Relaxed structures: LiBS2

In LiBS2, every S atom was replaced by O, Se or Te. Each began in the structure of LiBS2, and the atoms and the lattice relaxed within its symmetry.

LiBO2 (P3m1), unstable to distortion according to a learned potential, relaxed in LDA (VASP):
{"group": "P3m1", "cell": {"a": 2.624, "c": 4.79}, "sites": [["B", "1c", "2/3", "1/3", 0.0388], ["Li", "1a", 0, 0, 0.4976], ["O", "1a", 0, 0, 0.9072], ["O", "1c", "2/3", "1/3", 0.3115]]}

LiBSe2 (P3m1), held on the lattice of LiBS2, relaxed in LDA (VASP):
{"group": "P3m1", "cell": {"a": 3.287, "c": 6.127}, "sites": [["B", "1c", "2/3", "1/3", 0.0264], ["Li", "1a", 0, 0, 0.5116], ["Se", "1a", 0, 0, 0.885], ["Se", "1c", "2/3", "1/3", 0.332]]}
